Crystal record: KRbLaYTeS3 (Pm)

This crystal was modelled from Rb2LaYTe4 (P2/m) by replacing 50% of the Rb by K in an ordered pattern, then replacing 75% of the Te by S in an ordered pattern.

We optimised the atoms and lattice with plane-wave r2SCAN in our DFT code, keeping the symmetry. We then ran G0W0@r2SCAN (VASP) on the result. For comparison we relaxed it with PBEsol (our DFT code).

Computing times, on virtual CPUs of a shared AMD EPYC server
Method | k-points | One run
r2SCAN (our DFT code) | 4×6×3 | 66 s on 1 CPU
PBEsol (our DFT code) | 4×6×3 | 36 s on 1 CPU
r2SCAN+rVV10 (our DFT code) | 4×6×3 | 54 s on 1 CPU
HISS (our DFT code) | 2×4×2 | 1.9 min on 1 CPU
HSE06 (our DFT code) | 2×4×2 | 92 s on 1 CPU
G0W0@r2SCAN (VASP) | 2×4×2 | not given
evGW@r2SCAN (VASP) | 2×4×2 | not given
One run is the wall time to compute the 8-atom cell from scratch, at fixed geometry with those k-points, plus any analysis of its bands, orbitals and charges, which differs between methods. Semilocal runs correct the energies, forces and stresses of HISS (our DFT code) and HSE06 (our DFT code) for a coarse k-mesh, and a single run's time leaves them out.

The G0W0@r2SCAN gap is rough, as its basis and k-mesh aren't fully converged. Spin-orbit coupling is left out of the properties listed below, though the crystal holds Te. The formation energy's elemental references include the S8 molecule.

The crystal is monoclinic (Pm). Its primitive cell in POSCAR format:
KRbLaYTeS3
1.0
7.4099 0 -0.1576
0 4.2934 0
-2.6388 0 7.8539
K Rb Y S Te La
1 1 1 3 1 1
Direct
0.0087 0 0.0334
0.4731 0.5 0.996
0.4919 0 0.4852
0.2469 0 0.6718
0.7481 0 0.3003
0.2776 0.5 0.3001
0.7482 0.5 0.7273
0.0055 0.5 0.4859

Band gap (eV): r2SCAN gives 2.19, G0W0@r2SCAN gives 3.17, PBEsol gives 1.70
Formation energy (eV/atom): r2SCAN gives −2.052, PBEsol gives −1.774
Volume per atom (Å³): r2SCAN gives 31.01, PBEsol gives 29.85
Mean static permittivity: r2SCAN gives 12.4, PBEsol gives 13.4

In r2SCAN the gap is direct; the valence edge is mainly Te p. evGW@r2SCAN tends to overestimate gaps. The self-consistent evGW@r2SCAN in the program VASP gives a band gap of 3.62 eV.

At 0 K, r2SCAN finds no imaginary vibration at the zone centre. Its r2SCAN energy of mixing from KRbLaYTe4 and KRbLaYS4 in the P2/m structure is +18 meV/atom.